Relaxed structures: NbZrTi2Si4

A uniaxial stress strained NbZrTi2Si4 along [001]. Positive strain is tensile. Indices refer to the conventional cell of the ordered crystal (Pmmm). The atoms and the rest of the lattice relaxed, so that the only stress is the imposed one.

NbZrTi2Si4 (Pmmm), +0.8% uniaxial strain along [001], relaxed in PBEsol (VASP):
{"group": "Pmmm", "cell": {"a": 3.616, "b": 4.442, "c": 7.645}, "sites": [["Nb", "1b", 0.5, 0, 0], ["Si", "2q", 0, 0, 0.2594], ["Si", "2t", 0.5, 0.5, 0.2633], ["Ti", "1d", 0.5, 0, 0.5], ["Ti", "1g", 0, 0.5, 0.5], ["Zr", "1e", 0, 0.5, 0]]}

NbZrTi2Si4 (Pmmm), +1.6% uniaxial strain along [001], relaxed in PBEsol (VASP):
{"group": "Pmmm", "cell": {"a": 3.603, "b": 4.429, "c": 7.706}, "sites": [["Nb", "1b", 0.5, 0, 0], ["Si", "2q", 0, 0, 0.2593], ["Si", "2t", 0.5, 0.5, 0.2632], ["Ti", "1d", 0.5, 0, 0.5], ["Ti", "1g", 0, 0.5, 0.5], ["Zr", "1e", 0, 0.5, 0]]}

NbZrTi2Si4 (Pmmm), +2.4% uniaxial strain along [001], relaxed in PBEsol (VASP):
{"group": "Pmmm", "cell": {"a": 3.59, "b": 4.417, "c": 7.767}, "sites": [["Nb", "1b", 0.5, 0, 0], ["Si", "2q", 0, 0, 0.2591], ["Si", "2t", 0.5, 0.5, 0.263], ["Ti", "1d", 0.5, 0, 0.5], ["Ti", "1g", 0, 0.5, 0.5], ["Zr", "1e", 0, 0.5, 0]]}

NbZrTi2Si4 (Pmmm), +2.4% uniaxial strain along [001], other dimensions held, relaxed in PBEsol (VASP):
{"group": "Pmmm", "cell": {"a": 3.63, "b": 4.455, "c": 7.767}, "sites": [["Nb", "1b", 0.5, 0, 0], ["Si", "2q", 0, 0, 0.259], ["Si", "2t", 0.5, 0.5, 0.263], ["Ti", "1d", 0.5, 0, 0.5], ["Ti", "1g", 0, 0.5, 0.5], ["Zr", "1e", 0, 0.5, 0]]}
